Relaxed structures: HfTiVN3

One point defect at a time was put into HfTiVN3: Ti vacancy; Hf vacancy. The perfect cell has 24 atoms. Its lattice was held, and the atoms relaxed.

A neutral Ti vacancy in HfTiVN3 (P3m1), 24-atom cell, relaxed in r2SCAN (VASP):
{"group": "P3m1", "cell": {"a": 6.133, "c": 7.336}, "sites": [["Hf", "1c", "2/3", "1/3", 0.6413], ["Hf", "3d", 0.1642, 0.3284, 0.6745], ["N", "1a", 0, 0, 0.4938], ["N", "1b", "1/3", "2/3", 0.8443], ["N", "1c", "2/3", "1/3", 0.1758], ["N", "3d", 0.0086, 0.5043, 0.4874], ["N", "3d", 0.1693, 0.3386, 0.1686], ["N", "3d", 0.3507, 0.1753, 0.833], ["Ti", "3d", 0.0006, 0.5003, 0.0169], ["V", "1b", "1/3", "2/3", 0.34], ["V", "3d", 0.2985, 0.1492, 0.3162]]}

A neutral Ti vacancy in HfTiVN3 (P3m1), 24-atom cell, relaxed in PBEsol (Quantum ESPRESSO):
{"group": "P3m1", "cell": {"a": 6.078, "c": 7.303}, "sites": [["Hf", "1a", 0, 0, 0.6429], ["Hf", "3d", 0.0045, 0.5023, 0.6737], ["N", "1a", 0, 0, 0.1783], ["N", "1b", "1/3", "2/3", 0.4898], ["N", "1c", "2/3", "1/3", 0.8465], ["N", "3d", 0.1584, 0.3169, 0.8374], ["N", "3d", 0.3405, 0.1703, 0.483], ["N", "3d", 0.5019, 0.0037, 0.1694], ["Ti", "3d", 0.3335, 0.1667, 0.0154], ["V", "1c", "2/3", "1/3", 0.3397], ["V", "3d", 0.1829, 0.3657, 0.317]]}

A neutral Hf vacancy in HfTiVN3 (P3m1), 24-atom cell, relaxed in r2SCAN (VASP):
{"group": "P3m1", "cell": {"a": 6.133, "c": 7.336}, "sites": [["Hf", "3d", 0.0013, 0.5007, 0.661], ["N", "1a", 0, 0, 0.1626], ["N", "1b", "1/3", "2/3", 0.4854], ["N", "1c", "2/3", "1/3", 0.8394], ["N", "3d", 0.1734, 0.3469, 0.8475], ["N", "3d", 0.337, 0.1685, 0.487], ["N", "3d", 0.5018, 0.0036, 0.1721], ["Ti", "1b", "1/3", "2/3", 0.0337], ["Ti", "3d", 0.323, 0.1615, 0.0003], ["V", "1c", "2/3", "1/3", 0.3041], ["V", "3d", 0.1477, 0.2955, 0.3365]]}

A neutral Hf vacancy in HfTiVN3 (P3m1), 24-atom cell, relaxed in PBEsol (Quantum ESPRESSO):
{"group": "P3m1", "cell": {"a": 6.078, "c": 7.303}, "sites": [["Hf", "3d", 0.0012, 0.5006, 0.6615], ["N", "1a", 0, 0, 0.1644], ["N", "1b", "1/3", "2/3", 0.4794], ["N", "1c", "2/3", "1/3", 0.8426], ["N", "3d", 0.1724, 0.3447, 0.8483], ["N", "3d", 0.3348, 0.1674, 0.4851], ["N", "3d", 0.5016, 0.0033, 0.1733], ["Ti", "1b", "1/3", "2/3", 0.0333], ["Ti", "3d", 0.3233, 0.1616, 0.0015], ["V", "1c", "2/3", "1/3", 0.3059], ["V", "3d", 0.1495, 0.299, 0.3346]]}
